Relaxed structures: InAl2NAs2

One point defect at a time was put into InAl2NAs2: N vacancy; As vacancy; As interstitial. The perfect cell has 30 atoms. Its lattice was held, and the atoms relaxed.

A neutral N vacancy in InAl2NAs2 (I-4m2), 30-atom cell, spin-polarized, relaxed in r2SCAN:
{"group": "I-4", "cell": {"a": 8.55, "c": 15.695}, "sites": [["Al", "4e", 0, 0, 0.1975], ["Al", "8g", 0.101, 0.6955, 0.3017], ["Al", "8g", 0.1172, 0.7279, 0.7041], ["As", "4f", 0, 0.5, 0.1041], ["As", "8g", 0.0955, 0.201, 0.6124], ["As", "8g", 0.1027, 0.2025, 0.8917], ["In", "2b", 0, 0, 0.5], ["In", "8g", 0.1016, 0.6989, 0.9972], ["N", "8g", 0.0861, 0.2081, 0.2476]]}

A neutral N vacancy in InAl2NAs2 (I-4m2), 30-atom cell, spin-polarized, relaxed in PBEsol:
{"group": "I-4", "cell": {"a": 8.583, "c": 15.42}, "sites": [["Al", "4e", 0, 0, 0.2971], ["Al", "8g", 0.0963, 0.6945, 0.8008], ["Al", "8g", 0.1198, 0.7187, 0.2141], ["As", "4f", 0, 0.5, 0.6007], ["As", "8g", 0.0899, 0.2022, 0.1184], ["As", "8g", 0.0993, 0.2039, 0.3893], ["In", "2a", 0, 0, 0], ["In", "8g", 0.108, 0.7016, 0.4959], ["N", "8g", 0.0891, 0.2128, 0.7468]]}

A neutral As vacancy in InAl2NAs2 (I-4m2), 30-atom cell, spin-polarized, relaxed in r2SCAN:
29
Lattice="3.8236 7.6473 0 7.6473 -3.8236 0 -1.9118 5.7355 -7.8474" pbc="T T T"
In 5.781 5.574 -7.838
In 1.866 5.897 -7.838
In 5.735 9.559 -7.802
As 3.886 1.923 -6.162
As -0.072 5.736 -6.152
As 3.824 5.735 -6.181
As 7.719 5.735 -6.152
As 3.761 9.548 -6.162
Al 0.013 3.813 -4.703
Al 3.848 3.833 -4.693
Al 7.647 3.824 -4.704
Al 3.8 7.638 -4.693
Al 7.634 7.658 -4.703
N 1.932 3.802 -3.907
N 5.741 3.843 -3.901
N 1.906 7.628 -3.901
N 5.715 7.669 -3.907
N 5.735 0 -3.841
Al 1.997 5.717 -3.287
Al 5.65 5.754 -3.287
Al 1.912 1.912 -3.122
Al 5.794 1.902 -3.084
Al 9.501 5.745 -3.084
As 7.825 1.85 -1.655
As 7.47 5.797 -1.655
As -0.027 1.656 -1.636
As 3.85 2.168 -1.636
In 3.833 4.328 -0.115
In 3.814 7.142 -0.115

A neutral As vacancy in InAl2NAs2 (I-4m2), 30-atom cell, spin-polarized, relaxed in PBEsol:
29
Lattice="3.8385 7.6769 0 7.6769 -3.8385 0 -1.9192 5.7577 -7.7099" pbc="T T T"
In 5.804 5.604 -7.689
In 1.873 5.911 -7.689
In 5.758 9.596 -7.671
As 3.916 1.912 -6.061
As 3.761 9.604 -6.061
As -0.093 5.764 -6.035
As 3.838 5.758 -6.037
As 7.77 5.751 -6.035
Al 0.02 3.837 -4.579
Al 3.865 3.822 -4.579
Al 7.677 3.838 -4.565
Al 3.811 7.694 -4.579
Al 7.657 7.678 -4.579
N 5.758 0 -3.771
N 1.953 3.811 -3.839
N 5.758 3.854 -3.823
N 1.919 7.661 -3.823
N 5.724 7.704 -3.839
Al 2.056 5.738 -3.232
Al 5.621 5.777 -3.232
Al 1.919 1.919 -3.105
Al 5.818 1.905 -3.072
Al 9.536 5.772 -3.072
As -0.03 1.676 -1.619
As 7.859 1.854 -1.646
As 3.869 2.163 -1.619
As 7.495 5.823 -1.646
In 3.84 4.351 -0.16
In 3.837 7.164 -0.16

A neutral As interstitial in InAl2NAs2 (I-4m2), 30-atom cell, relaxed in r2SCAN:
31
Lattice="3.8236 7.6473 0 7.6473 -3.8236 0 -1.9118 5.7355 -7.8474" pbc="T T T"
In 1.942 13.255 -7.781
In 5.592 9.606 -7.538
As 7.546 5.63 -6.288
As 0.163 5.733 -6.341
As 3.808 5.64 -6.155
As 3.853 1.929 -6.086
As 3.61 9.572 -5.934
Al 6.992 7.583 -5.015
Al 7.657 3.749 -4.821
Al 0.385 3.945 -4.775
Al 3.669 7.516 -4.71
Al 3.916 3.797 -4.613
As 9.09 7.065 -3.965
N 6.53 0.704 -3.858
N 2.053 3.775 -3.853
N 5.838 3.931 -3.929
N 1.839 7.27 -3.9
N 5.47 7.578 -3.93
Al 1.883 1.857 -3.147
Al 5.752 5.735 -3.123
Al 5.971 2.252 -3.003
Al 1.913 5.548 -2.968
Al 9.507 4.971 -2.821
As 3.91 1.879 -1.841
As 0.007 1.757 -1.677
As 7.582 5.58 -1.587
As 3.88 5.652 -1.648
As 7.743 2.013 -1.409
In 3.965 0.004 -0.154
In 7.515 -0.119 -0.09
In 3.808 3.713 -0.025

A neutral As interstitial in InAl2NAs2 (I-4m2), 30-atom cell, relaxed in PBEsol:
31
Lattice="3.8385 7.6769 0 7.6769 -3.8385 0 -1.9192 5.7577 -7.7099" pbc="T T T"
In 1.952 13.307 -7.655
In 5.568 9.677 -7.345
As 7.594 5.65 -6.183
As 0.17 5.754 -6.232
As 3.872 1.973 -5.976
As 3.826 5.636 -6.009
As 3.546 9.616 -5.79
Al 7.012 7.633 -4.959
Al 7.702 3.764 -4.714
Al 0.392 3.956 -4.676
Al 3.675 7.54 -4.6
Al 3.945 3.8 -4.44
N 5.884 3.942 -3.864
As 9.121 7.069 -3.931
N 5.489 7.628 -3.874
N 6.552 0.678 -3.77
N 2.059 3.78 -3.764
N 1.838 7.287 -3.837
Al 1.875 1.858 -3.144
Al 5.804 5.771 -3.14
Al 6.016 2.255 -2.956
Al 1.915 5.566 -2.923
Al 9.537 4.97 -2.752
As 3.924 1.859 -1.86
As 0.01 1.779 -1.655
As 3.923 5.683 -1.661
As 7.596 5.599 -1.559
As 7.788 2.056 -1.35
In 4.006 0.003 -0.152
In 7.531 -0.103 -0.083
In 3.82 3.713 -0.08
